Relaxed structures: CaSi2

Hydrostatic pressure was applied to CaSi2. The atoms and the lattice relaxed at each pressure.

CaSi2 (P6/mmm), relaxed in BLYP (VASP):
{"group": "P6/mmm", "cell": {"a": 4.171, "c": 4.35}, "sites": [["Ca", "1a", 0, 0, 0], ["Si", "2d", "1/3", "2/3", 0.5]]}

CaSi2 (P6/mmm), relaxed in mBEEF (VASP):
{"group": "P6/mmm", "cell": {"a": 4.003, "c": 4.42}, "sites": [["Ca", "1a", 0, 0, 0], ["Si", "2d", "1/3", "2/3", 0.5]]}

CaSi2 (P6/mmm), relaxed in HISS (our DFT code):
{"group": "P6/mmm", "cell": {"a": 4.001, "c": 4.383}, "sites": [["Ca", "1a", 0, 0, 0], ["Si", "2d", "1/3", "2/3", 0.5]]}

CaSi2 (P6/mmm), relaxed in LDA (CP2K):
{"group": "P6/mmm", "cell": {"a": 4.008, "c": 4.179}, "sites": [["Ca", "1a", 0, 0, 0], ["Si", "2d", "1/3", "2/3", 0.5]]}

CaSi2 (P6/mmm), at 2.5 GPa, relaxed in r2SCAN (our DFT code):
{"group": "P6/mmm", "cell": {"a": 4.005, "c": 4.232}, "sites": [["Ca", "1a", 0, 0, 0], ["Si", "2d", "1/3", "2/3", 0.5]]}

CaSi2 (P6/mmm), at 2.5 GPa, relaxed in PBEsol (our DFT code):
{"group": "P6/mmm", "cell": {"a": 4.015, "c": 4.086}, "sites": [["Ca", "1a", 0, 0, 0], ["Si", "2d", "1/3", "2/3", 0.5]]}

CaSi2 (P6/mmm), at 2.5 GPa, relaxed in BLYP (VASP):
{"group": "P6/mmm", "cell": {"a": 4.118, "c": 4.248}, "sites": [["Ca", "1a", 0, 0, 0], ["Si", "2d", "1/3", "2/3", 0.5]]}

CaSi2 (P6/mmm), at 2.5 GPa, relaxed in mBEEF (VASP):
{"group": "P6/mmm", "cell": {"a": 3.974, "c": 4.323}, "sites": [["Ca", "1a", 0, 0, 0], ["Si", "2d", "1/3", "2/3", 0.5]]}

CaSi2 (P6/mmm), at 2.5 GPa, relaxed in HSE06 (our DFT code):
{"group": "P6/mmm", "cell": {"a": 4.007, "c": 4.218}, "sites": [["Ca", "1a", 0, 0, 0], ["Si", "2d", "1/3", "2/3", 0.5]]}

CaSi2 (P6/mmm), at 2.5 GPa, relaxed in HISS (our DFT code):
{"group": "P6/mmm", "cell": {"a": 3.969, "c": 4.293}, "sites": [["Ca", "1a", 0, 0, 0], ["Si", "2d", "1/3", "2/3", 0.5]]}

CaSi2 (P6/mmm), at 2.5 GPa, relaxed in LDA (CP2K):
{"group": "P6/mmm", "cell": {"a": 3.975, "c": 4.093}, "sites": [["Ca", "1a", 0, 0, 0], ["Si", "2d", "1/3", "2/3", 0.5]]}

CaSi2 (P6/mmm), at 5 GPa, relaxed in r2SCAN (our DFT code):
{"group": "P6/mmm", "cell": {"a": 3.979, "c": 4.15}, "sites": [["Ca", "1a", 0, 0, 0], ["Si", "2d", "1/3", "2/3", 0.5]]}

CaSi2 (P6/mmm), at 5 GPa, relaxed in PBEsol (our DFT code):
{"group": "P6/mmm", "cell": {"a": 3.985, "c": 4.011}, "sites": [["Ca", "1a", 0, 0, 0], ["Si", "2d", "1/3", "2/3", 0.5]]}

CaSi2 (P6/mmm), at 5 GPa, relaxed in BLYP (VASP):
{"group": "P6/mmm", "cell": {"a": 4.069, "c": 4.173}, "sites": [["Ca", "1a", 0, 0, 0], ["Si", "2d", "1/3", "2/3", 0.5]]}

CaSi2 (P6/mmm), at 5 GPa, relaxed in mBEEF (VASP):
{"group": "P6/mmm", "cell": {"a": 3.947, "c": 4.241}, "sites": [["Ca", "1a", 0, 0, 0], ["Si", "2d", "1/3", "2/3", 0.5]]}

CaSi2 (P6/mmm), at 5 GPa, relaxed in HSE06 (our DFT code):
{"group": "P6/mmm", "cell": {"a": 3.98, "c": 4.129}, "sites": [["Ca", "1a", 0, 0, 0], ["Si", "2d", "1/3", "2/3", 0.5]]}

CaSi2 (P6/mmm), at 5 GPa, relaxed in HISS (our DFT code):
{"group": "P6/mmm", "cell": {"a": 3.95, "c": 4.184}, "sites": [["Ca", "1a", 0, 0, 0], ["Si", "2d", "1/3", "2/3", 0.5]]}

CaSi2 (P6/mmm), at 5 GPa, relaxed in LDA (CP2K):
{"group": "P6/mmm", "cell": {"a": 3.947, "c": 4.018}, "sites": [["Ca", "1a", 0, 0, 0], ["Si", "2d", "1/3", "2/3", 0.5]]}

CaSi2 (P6/mmm), at 10 GPa, relaxed in r2SCAN (our DFT code):
{"group": "P6/mmm", "cell": {"a": 3.941, "c": 3.994}, "sites": [["Ca", "1a", 0, 0, 0], ["Si", "2d", "1/3", "2/3", 0.5]]}

CaSi2 (P6/mmm), at 10 GPa, relaxed in PBEsol (our DFT code):
{"group": "P6/mmm", "cell": {"a": 3.94, "c": 3.869}, "sites": [["Ca", "1a", 0, 0, 0], ["Si", "2d", "1/3", "2/3", 0.5]]}

CaSi2 (P6/mmm), at 10 GPa, relaxed in BLYP (VASP):
{"group": "P6/mmm", "cell": {"a": 3.993, "c": 4.049}, "sites": [["Ca", "1a", 0, 0, 0], ["Si", "2d", "1/3", "2/3", 0.5]]}

CaSi2 (P6/mmm), at 10 GPa, relaxed in mBEEF (VASP):
{"group": "P6/mmm", "cell": {"a": 3.902, "c": 4.113}, "sites": [["Ca", "1a", 0, 0, 0], ["Si", "2d", "1/3", "2/3", 0.5]]}

CaSi2 (P6/mmm), at 10 GPa, relaxed in HSE06 (our DFT code):
{"group": "P6/mmm", "cell": {"a": 3.942, "c": 3.973}, "sites": [["Ca", "1a", 0, 0, 0], ["Si", "2d", "1/3", "2/3", 0.5]]}

CaSi2 (P6/mmm), at 10 GPa, relaxed in HISS (our DFT code):
{"group": "P6/mmm", "cell": {"a": 3.91, "c": 4.031}, "sites": [["Ca", "1a", 0, 0, 0], ["Si", "2d", "1/3", "2/3", 0.5]]}

CaSi2 (P6/mmm), at 10 GPa, relaxed in LDA (CP2K):
{"group": "P6/mmm", "cell": {"a": 3.902, "c": 3.883}, "sites": [["Ca", "1a", 0, 0, 0], ["Si", "2d", "1/3", "2/3", 0.5]]}
